Fe3CoRh4As8 (Cm)

Fe3CoRh4As8 was modelled from CoRhAs2 (P21/m) by relaxing it anew from a structure of space group Pmn21, then replacing 75% of the Co by Fe in an ordered pattern.

Our DFT code relaxed the cell in r2SCAN, with our DFT code's soft PAW datasets, plane waves to 500 eV, Gaussian smearing of 0.1 eV. That geometry also served for the hybrid HSE06 (our DFT code). A copy was also relaxed with PBEsol (our DFT code).

Computing times, on virtual CPUs of a shared AMD EPYC server
Method | k-points | One run
r2SCAN (our DFT code) | 6×6×6 | 2.4 min on 4 CPUs
r2SCAN (VASP) | 6×6×6 | not given
PBEsol (our DFT code) | 6×6×6 | 3.4 min on 2 CPUs
r2SCAN (our DFT code, second run) | 6×6×6 | 3.1 min on 2 CPUs
HSE06 (our DFT code) | 6×6×6 | 3.5 min on 16 CPUs
One run is the wall time to compute the 16-atom cell from scratch, at fixed geometry with those k-points, plus any analysis of its bands, orbitals and charges, which differs between methods.

The properties listed below are for a state with no moment on Co or Fe. HSE06 tends to make a metal's bands too wide and its moments too large, so a GGA is often nearer to measurement. The density of states is a broadened average over interpolated bands, and can be 20% or more from the value at the Fermi level itself.

data_Fe3CoRh4As8
_symmetry_space_group_name_H-M 'Cm'
_symmetry_Int_Tables_number 8
_cell_length_a 10.805
_cell_length_b 7.093
_cell_length_c 8.077
_cell_angle_alpha 90
_cell_angle_beta 131.92
_cell_angle_gamma 90
loop_
_atom_site_label
_atom_site_fract_x
_atom_site_fract_y
_atom_site_fract_z
Fe1 0.3711 0.2518 0.9944
Fe2 0.3724 0 0.4923
Co1 0.8747 0 0.4951
As1 0.2817 0.2491 0.6121
As2 0.0803 0 0.1129
As3 0.5711 0 0.1026
As4 0.3616 0.2485 0.2825
As5 0.1749 0 0.7859
As6 0.6708 0 0.7816
Rh1 0.0746 0.2494 0.8971
Rh2 0.0709 0 0.3973
Rh3 0.575 0 0.3961

Formation energy (eV/atom): r2SCAN gives −0.262, PBEsol gives −0.393
Volume per atom (Å³): r2SCAN gives 14.39, PBEsol gives 14.10
Density of states within 0.4 eV of E_F (states/eV per atom): r2SCAN gives 0.36, HSE06 gives 0.17, PBEsol gives 0.45

It has no band gap in r2SCAN. It has none in HSE06 either.

At 0 K, the machine-learned potential PET-OMat-S finds no imaginary vibration in a supercell of 64 atoms. Its r2SCAN energy of mixing from CoRhAs2 and FeRhAs2 in the Pmn21 structure is −7 meV/atom.